Relaxed structures: Sn5Se6

In Sn5Se6, every Sn atom was replaced by Si or Pb. Each began in the structure of Sn5Se6, and the atoms and the lattice relaxed within its symmetry.

Si5Se6 (C2/m), relaxed in PBEsol (VASP):
{"group": "C2/m", "cell": {"a": 6.434, "b": 11.147, "c": 6.466, "beta": 109.29}, "sites": [["Se", "4i", 0.2439, 0, 0.7514], ["Se", "8j", 0.2468, 0.1688, 0.2478], ["Si", "2a", 0, 0, 0], ["Si", "4g", 0, 0.3264, 0], ["Si", "4h", 0, 0.1605, 0.5]]}

Pb5Se6 (C2/m), relaxed in r2SCAN (VASP):
{"group": "C2/m", "cell": {"a": 7.394, "b": 12.789, "c": 7.424, "beta": 109.2}, "sites": [["Pb", "2a", 0, 0, 0], ["Pb", "4g", 0, 0.3336, 0], ["Pb", "4h", 0, 0.165, 0.5], ["Se", "4i", 0.2423, 0, 0.7426], ["Se", "8j", 0.2436, 0.1705, 0.2449]]}

Pb5Se6 (C2/m), relaxed in PBEsol (VASP):
{"group": "C2/m", "cell": {"a": 7.301, "b": 12.627, "c": 7.342, "beta": 109.25}, "sites": [["Pb", "2a", 0, 0, 0], ["Pb", "4g", 0, 0.333, 0], ["Pb", "4h", 0, 0.1651, 0.5], ["Se", "4i", 0.2454, 0, 0.7439], ["Se", "8j", 0.2467, 0.1688, 0.2478]]}

Pb5Se6 (C2/m), held on the lattice of Sn5Se6, relaxed in r2SCAN (VASP):
{"group": "C2/m", "cell": {"a": 7.185, "b": 12.423, "c": 7.211, "beta": 108.92}, "sites": [["Pb", "2a", 0, 0, 0], ["Pb", "4g", 0, 0.3311, 0], ["Pb", "4h", 0, 0.1644, 0.5], ["Se", "4i", 0.2454, 0.5, 0.2575], ["Se", "8j", 0.2457, 0.3355, 0.745]]}

Pb5Se6 (C2/m), held on the lattice of Sn5Se6, relaxed in PBEsol (VASP):
{"group": "C2/m", "cell": {"a": 7.112, "b": 12.278, "c": 7.143, "beta": 109.03}, "sites": [["Pb", "2a", 0, 0, 0], ["Pb", "4g", 0, 0.3272, 0], ["Pb", "4h", 0, 0.1629, 0.5], ["Se", "4i", 0.2403, 0.5, 0.2534], ["Se", "8j", 0.2398, 0.3387, 0.7397]]}
